Relaxed structures: CrTi2NbN4

In CrTi2NbN4, one Nb atom in 4 was replaced by Mo or Hf. All runs used one cell of 32 atoms, in which the atoms and the lattice relaxed.

CrTi2NbN4 (P2/m), spin-polarized, relaxed in PBEsol:
{"group": "P2/m", "cell": {"a": 5.151, "b": 2.992, "c": 5.168, "beta": 109.57}, "sites": [["Cr", "1g", 0.5, 0, 0.5], ["N", "2m", 0.261, 0, 0.7575], ["N", "2n", 0.2588, 0.5, 0.251], ["Nb", "1f", 0, 0.5, 0.5], ["Ti", "1a", 0, 0, 0], ["Ti", "1e", 0.5, 0.5, 0]]}

Mo substituting for Nb in CrTi2NbN4 (P2/m), 1 in 4, spin-polarized, relaxed in r2SCAN:
{"group": "C2/m", "cell": {"a": 12.018, "b": 6.034, "c": 8.526, "beta": 91.25}, "sites": [["Cr", "8j", 0.1283, 0.2505, 0.7459], ["Mo", "2b", 0, 0.5, 0], ["N", "4i", 0.0065, 0, 0.7453], ["N", "4i", 0.0079, 0.5, 0.7448], ["N", "4i", 0.2483, 0, 0.248], ["N", "4i", 0.2496, 0.5, 0.2442], ["N", "8j", 0.1206, 0.2486, 0.4999], ["N", "8j", 0.1297, 0.245, 0.991], ["Nb", "2a", 0, 0, 0], ["Nb", "4i", 0.2476, 0.5, 0.4956], ["Ti", "2c", 0, 0, 0.5], ["Ti", "2d", 0, 0.5, 0.5], ["Ti", "4i", 0.2394, 0.5, 0.0036], ["Ti", "8j", 0.1199, 0.2533, 0.2435]]}

Mo substituting for Nb in CrTi2NbN4 (P2/m), 1 in 4, spin-polarized, relaxed in PBEsol:
{"group": "C2/m", "cell": {"a": 11.856, "b": 5.989, "c": 8.426, "beta": 90.81}, "sites": [["Cr", "8j", 0.1328, 0.2478, 0.7392], ["Mo", "2b", 0, 0.5, 0], ["N", "4i", 0.0071, 0, 0.7451], ["N", "4i", 0.0105, 0.5, 0.7465], ["N", "4i", 0.2465, 0, 0.2477], ["N", "4i", 0.2472, 0.5, 0.2427], ["N", "8j", 0.1203, 0.2502, 0.4952], ["N", "8j", 0.1292, 0.2461, 0.9898], ["Nb", "2a", 0, 0, 0], ["Nb", "4i", 0.2499, 0, 0.5014], ["Ti", "2c", 0, 0, 0.5], ["Ti", "2d", 0, 0.5, 0.5], ["Ti", "4i", 0.241, 0.5, 0.9964], ["Ti", "8j", 0.1187, 0.2548, 0.2432]]}

Hf substituting for Nb in CrTi2NbN4 (P2/m), 1 in 4, spin-polarized, relaxed in r2SCAN:
{"group": "C2/m", "cell": {"a": 12.069, "b": 6.065, "c": 8.549, "beta": 90.6}, "sites": [["Cr", "8j", 0.1222, 0.2465, 0.7523], ["Hf", "2b", 0, 0.5, 0], ["N", "4i", 0.0004, 0.5, 0.7459], ["N", "4i", 0.0009, 0, 0.746], ["N", "4i", 0.2417, 0.5, 0.7584], ["N", "4i", 0.2465, 0, 0.7515], ["N", "8j", 0.1205, 0.2547, 0.507], ["N", "8j", 0.1297, 0.252, 0.9991], ["Nb", "2a", 0, 0, 0], ["Nb", "4i", 0.2424, 0, 0.488], ["Ti", "2c", 0, 0, 0.5], ["Ti", "2d", 0, 0.5, 0.5], ["Ti", "4i", 0.2429, 0, 0.0066], ["Ti", "8j", 0.1293, 0.2439, 0.2553]]}

Hf substituting for Nb in CrTi2NbN4 (P2/m), 1 in 4, spin-polarized, relaxed in PBEsol:
{"group": "C2/m", "cell": {"a": 11.903, "b": 6.014, "c": 8.447, "beta": 90.36}, "sites": [["Cr", "8j", 0.1273, 0.2509, 0.7522], ["Hf", "2c", 0, 0, 0.5], ["N", "4i", 0.0015, 0, 0.7552], ["N", "4i", 0.0026, 0.5, 0.7542], ["N", "4i", 0.2469, 0, 0.7452], ["N", "4i", 0.248, 0.5, 0.747], ["N", "8j", 0.1205, 0.2493, 0.9986], ["N", "8j", 0.1299, 0.2492, 0.5012], ["Nb", "2d", 0, 0.5, 0.5], ["Nb", "4i", 0.2493, 0.5, 0.9999], ["Ti", "2a", 0, 0, 0], ["Ti", "2b", 0, 0.5, 0], ["Ti", "4i", 0.2456, 0.5, 0.5024], ["Ti", "8j", 0.126, 0.2538, 0.2486]]}
